Relaxed structures: Sr4Au3Bi

In Sr4Au3Bi, one Au atom in 15 (site 1 of 2) was replaced by Pd or Ag. All runs used one cell of 40 atoms, in which the atoms and the lattice relaxed.

Sr4Au3Bi (I4/mmm), relaxed in vdW-DF3-opt2 (Quantum ESPRESSO):
{"group": "I4/mmm", "cell": {"a": 5.485, "c": 15.41}, "sites": [["Au", "2a", 0, 0, 0], ["Au", "4e", 0, 0, 0.2466], ["Bi", "2b", 0, 0, 0.5], ["Sr", "8g", 0, 0.5, 0.1291]]}

Sr4Au3Bi (I4/mmm), relaxed in r2SCAN+rVV10 (our DFT code):
{"group": "I4/mmm", "cell": {"a": 5.496, "c": 15.347}, "sites": [["Au", "2a", 0, 0, 0], ["Au", "4e", 0, 0, 0.2459], ["Bi", "2b", 0, 0, 0.5], ["Sr", "8g", 0, 0.5, 0.1292]]}

Sr4Au3Bi (I4/mmm), relaxed in HSE06 (our DFT code):
{"group": "I4/mmm", "cell": {"a": 5.571, "c": 15.577}, "sites": [["Au", "2a", 0, 0, 0], ["Au", "4e", 0, 0, 0.2455], ["Bi", "2b", 0, 0, 0.5], ["Sr", "8g", 0, 0.5, 0.1283]]}

Pd substituting for Au (site 1 of 2) in Sr4Au3Bi (I4/mmm), 1 in 15, relaxed in r2SCAN (our DFT code):
{"group": "I4/m", "cell": {"a": 12.392, "c": 15.4}, "sites": [["Au", "4e", 0, 0, 0.2438], ["Au", "8h", 0.099, 0.6999, 0.5], ["Au", "16i", 0.1005, 0.6999, 0.2543], ["Bi", "2b", 0, 0, 0.5], ["Bi", "8h", 0.1009, 0.6969, 0], ["Pd", "2a", 0, 0, 0], ["Sr", "8g", 0, 0.5, 0.1291], ["Sr", "16i", 0.0987, 0.1973, 0.1259], ["Sr", "16i", 0.1006, 0.1996, 0.3703]]}

Pd substituting for Au (site 1 of 2) in Sr4Au3Bi (I4/mmm), 1 in 15, relaxed in PBEsol (our DFT code):
{"group": "I4/m", "cell": {"a": 12.192, "c": 15.247}, "sites": [["Au", "4e", 0, 0, 0.2456], ["Au", "8h", 0.0985, 0.6999, 0.5], ["Au", "16i", 0.1006, 0.7001, 0.2523], ["Bi", "2b", 0, 0, 0.5], ["Bi", "8h", 0.1006, 0.6975, 0], ["Pd", "2a", 0, 0, 0], ["Sr", "8g", 0, 0.5, 0.1294], ["Sr", "16i", 0.0989, 0.1979, 0.1266], ["Sr", "16i", 0.1005, 0.1997, 0.3702]]}

Pd substituting for Au (site 1 of 2) in Sr4Au3Bi (I4/mmm), 1 in 15, relaxed in vdW-DF3-opt2 (Quantum ESPRESSO):
{"group": "I4/m", "cell": {"a": 12.268, "c": 15.348}, "sites": [["Au", "4e", 0, 0, 0.2453], ["Au", "8h", 0.0991, 0.7, 0.5], ["Au", "16i", 0.1006, 0.7, 0.2531], ["Bi", "2b", 0, 0, 0.5], ["Bi", "8h", 0.1008, 0.6973, 0], ["Pd", "2a", 0, 0, 0], ["Sr", "8g", 0, 0.5, 0.1292], ["Sr", "16i", 0.0988, 0.1977, 0.1262], ["Sr", "16i", 0.1005, 0.1997, 0.3704]]}

Pd substituting for Au (site 1 of 2) in Sr4Au3Bi (I4/mmm), 1 in 15, relaxed in r2SCAN+rVV10 (our DFT code):
{"group": "I4/m", "cell": {"a": 12.295, "c": 15.285}, "sites": [["Au", "4e", 0, 0, 0.2443], ["Au", "8h", 0.0989, 0.6999, 0.5], ["Au", "16i", 0.1006, 0.6999, 0.2537], ["Bi", "2b", 0, 0, 0.5], ["Bi", "8h", 0.1008, 0.697, 0], ["Pd", "2a", 0, 0, 0], ["Sr", "8g", 0, 0.5, 0.1293], ["Sr", "16i", 0.0988, 0.1975, 0.1261], ["Sr", "16i", 0.1005, 0.1995, 0.3702]]}

Pd substituting for Au (site 1 of 2) in Sr4Au3Bi (I4/mmm), 1 in 15, relaxed in HSE06 (our DFT code):
{"group": "I4/m", "cell": {"a": 12.465, "c": 15.509}, "sites": [["Au", "4e", 0, 0, 0.2441], ["Au", "8h", 0.099, 0.6999, 0.5], ["Au", "16i", 0.1006, 0.6999, 0.2541], ["Bi", "2b", 0, 0, 0.5], ["Bi", "8h", 0.1008, 0.6969, 0], ["Pd", "2a", 0, 0, 0], ["Sr", "8g", 0, 0.5, 0.1283], ["Sr", "16i", 0.0987, 0.1973, 0.1252], ["Sr", "16i", 0.1006, 0.1996, 0.3712]]}

Ag substituting for Au (site 1 of 2) in Sr4Au3Bi (I4/mmm), 1 in 15, relaxed in r2SCAN (our DFT code):
{"group": "I4/m", "cell": {"a": 12.391, "c": 15.486}, "sites": [["Ag", "2a", 0, 0, 0], ["Au", "4e", 0, 0, 0.241], ["Au", "8h", 0.0984, 0.7004, 0.5], ["Au", "16i", 0.0991, 0.7003, 0.2544], ["Bi", "2b", 0, 0, 0.5], ["Bi", "8h", 0.0994, 0.7018, 0], ["Sr", "8g", 0, 0.5, 0.1288], ["Sr", "16i", 0.0998, 0.1999, 0.3711], ["Sr", "16i", 0.1014, 0.2025, 0.1304]]}

Ag substituting for Au (site 1 of 2) in Sr4Au3Bi (I4/mmm), 1 in 15, relaxed in PBEsol (our DFT code):
{"group": "I4/m", "cell": {"a": 12.193, "c": 15.33}, "sites": [["Ag", "2a", 0, 0, 0], ["Au", "4e", 0, 0, 0.2436], ["Au", "8h", 0.0987, 0.7006, 0.5], ["Au", "16i", 0.0991, 0.7001, 0.2523], ["Bi", "2b", 0, 0, 0.5], ["Bi", "8h", 0.0994, 0.7019, 0], ["Sr", "8g", 0, 0.5, 0.1289], ["Sr", "16i", 0.0997, 0.1999, 0.3709], ["Sr", "16i", 0.1014, 0.2025, 0.1306]]}

Ag substituting for Au (site 1 of 2) in Sr4Au3Bi (I4/mmm), 1 in 15, relaxed in vdW-DF3-opt2 (Quantum ESPRESSO):
{"group": "I4/m", "cell": {"a": 12.271, "c": 15.432}, "sites": [["Ag", "2a", 0, 0, 0], ["Au", "4e", 0, 0, 0.2432], ["Au", "8h", 0.0988, 0.7004, 0.5], ["Au", "16i", 0.0992, 0.7002, 0.2531], ["Bi", "2b", 0, 0, 0.5], ["Bi", "8h", 0.0994, 0.7018, 0], ["Sr", "8g", 0, 0.5, 0.1287], ["Sr", "16i", 0.0998, 0.1999, 0.3712], ["Sr", "16i", 0.1013, 0.2023, 0.1303]]}

Ag substituting for Au (site 1 of 2) in Sr4Au3Bi (I4/mmm), 1 in 15, relaxed in r2SCAN+rVV10 (our DFT code):
{"group": "I4/m", "cell": {"a": 12.293, "c": 15.374}, "sites": [["Ag", "2a", 0, 0, 0], ["Au", "4e", 0, 0, 0.2419], ["Au", "8h", 0.0985, 0.7004, 0.5], ["Au", "16i", 0.0991, 0.7002, 0.2537], ["Bi", "2b", 0, 0, 0.5], ["Bi", "8h", 0.0994, 0.7018, 0], ["Sr", "8g", 0, 0.5, 0.1289], ["Sr", "16i", 0.0998, 0.1998, 0.371], ["Sr", "16i", 0.1014, 0.2024, 0.1305]]}

Ag substituting for Au (site 1 of 2) in Sr4Au3Bi (I4/mmm), 1 in 15, relaxed in HSE06 (our DFT code):
{"group": "I4/m", "cell": {"a": 12.465, "c": 15.604}, "sites": [["Ag", "2a", 0, 0, 0], ["Au", "4e", 0, 0, 0.241], ["Au", "8h", 0.0984, 0.7005, 0.5], ["Au", "16i", 0.0991, 0.7003, 0.2542], ["Bi", "2b", 0, 0, 0.5], ["Bi", "8h", 0.0994, 0.7017, 0], ["Sr", "8g", 0, 0.5, 0.1281], ["Sr", "16i", 0.0997, 0.1999, 0.372], ["Sr", "16i", 0.1015, 0.2027, 0.1296]]}
